Relaxed structures: ZrNbN2

A uniaxial stress strained ZrNbN2 along [100]. Positive strain is tensile. Indices refer to the conventional cell of the ordered crystal (Imma). On the cubic axes of the simpler crystal in which Zr and Nb aren't told apart, [100] is of the type <110>. The atoms and the rest of the lattice relaxed, so that the only stress is the imposed one.

ZrNbN2 (Imma), -0.5% uniaxial strain along [100], relaxed in r2SCAN (VASP):
{"group": "Imma", "cell": {"a": 6.336, "b": 8.997, "c": 6.371}, "sites": [["N", "4e", 0, 0.25, 0.5031], ["N", "4e", 0, 0.25, 0.9995], ["N", "8g", 0.25, 0.0009, 0.75], ["Nb", "4b", 0, 0, 0.5], ["Nb", "4d", 0.25, 0.25, 0.75], ["Zr", "4a", 0, 0, 0], ["Zr", "4c", 0.25, 0.25, 0.25]]}

ZrNbN2 (Imma), -0.5% uniaxial strain along [100], relaxed in PBEsol (VASP):
{"group": "Imma", "cell": {"a": 6.285, "b": 8.93, "c": 6.324}, "sites": [["N", "4e", 0, 0.25, 0.0028], ["N", "4e", 0, 0.25, 0.4956], ["N", "8g", 0.25, 0.0019, 0.25], ["Nb", "4b", 0, 0, 0.5], ["Nb", "4c", 0.25, 0.25, 0.25], ["Zr", "4a", 0, 0, 0], ["Zr", "4d", 0.25, 0.25, 0.75]]}

ZrNbN2 (Imma), +0.5% uniaxial strain along [100], relaxed in r2SCAN (VASP):
{"group": "Imma", "cell": {"a": 6.399, "b": 8.989, "c": 6.34}, "sites": [["N", "4e", 0, 0.25, 0.503], ["N", "4e", 0, 0.25, 0.9995], ["N", "8g", 0.25, 0.0009, 0.75], ["Nb", "4b", 0, 0, 0.5], ["Nb", "4d", 0.25, 0.25, 0.75], ["Zr", "4a", 0, 0, 0], ["Zr", "4c", 0.25, 0.25, 0.25]]}

ZrNbN2 (Imma), +0.5% uniaxial strain along [100], relaxed in PBEsol (VASP):
{"group": "Imma", "cell": {"a": 6.348, "b": 8.922, "c": 6.292}, "sites": [["N", "4e", 0, 0.25, 0.5044], ["N", "4e", 0, 0.25, 0.9973], ["N", "8g", 0.25, 0.0018, 0.75], ["Nb", "4b", 0, 0, 0.5], ["Nb", "4d", 0.25, 0.25, 0.75], ["Zr", "4a", 0, 0, 0], ["Zr", "4c", 0.25, 0.25, 0.25]]}

ZrNbN2 (Imma), +1% uniaxial strain along [100], relaxed in r2SCAN (VASP):
{"group": "Imma", "cell": {"a": 6.431, "b": 8.984, "c": 6.325}, "sites": [["N", "4e", 0, 0.25, 0.503], ["N", "4e", 0, 0.25, 0.9996], ["N", "8g", 0.25, 0.0008, 0.75], ["Nb", "4b", 0, 0, 0.5], ["Nb", "4d", 0.25, 0.25, 0.75], ["Zr", "4a", 0, 0, 0], ["Zr", "4c", 0.25, 0.25, 0.25]]}

ZrNbN2 (Imma), +1% uniaxial strain along [100], relaxed in PBEsol (VASP):
{"group": "Imma", "cell": {"a": 6.38, "b": 8.918, "c": 6.277}, "sites": [["N", "4e", 0, 0.25, 0.5044], ["N", "4e", 0, 0.25, 0.9973], ["N", "8g", 0.25, 0.0018, 0.75], ["Nb", "4b", 0, 0, 0.5], ["Nb", "4d", 0.25, 0.25, 0.75], ["Zr", "4a", 0, 0, 0], ["Zr", "4c", 0.25, 0.25, 0.25]]}

ZrNbN2 (Imma), +1% uniaxial strain along [100], other dimensions held, relaxed in r2SCAN (VASP):
{"group": "Imma", "cell": {"a": 6.431, "b": 8.993, "c": 6.354}, "sites": [["N", "4e", 0, 0.25, 0.5029], ["N", "4e", 0, 0.25, 0.9997], ["N", "8g", 0.25, 0.0008, 0.75], ["Nb", "4b", 0, 0, 0.5], ["Nb", "4d", 0.25, 0.25, 0.75], ["Zr", "4a", 0, 0, 0], ["Zr", "4c", 0.25, 0.25, 0.25]]}

ZrNbN2 (Imma), +1% uniaxial strain along [100], other dimensions held, relaxed in PBEsol (VASP):
{"group": "Imma", "cell": {"a": 6.38, "b": 8.926, "c": 6.308}, "sites": [["N", "4e", 0, 0.25, 0.5043], ["N", "4e", 0, 0.25, 0.9974], ["N", "8g", 0.25, 0.0018, 0.75], ["Nb", "4b", 0, 0, 0.5], ["Nb", "4d", 0.25, 0.25, 0.75], ["Zr", "4a", 0, 0, 0], ["Zr", "4c", 0.25, 0.25, 0.25]]}
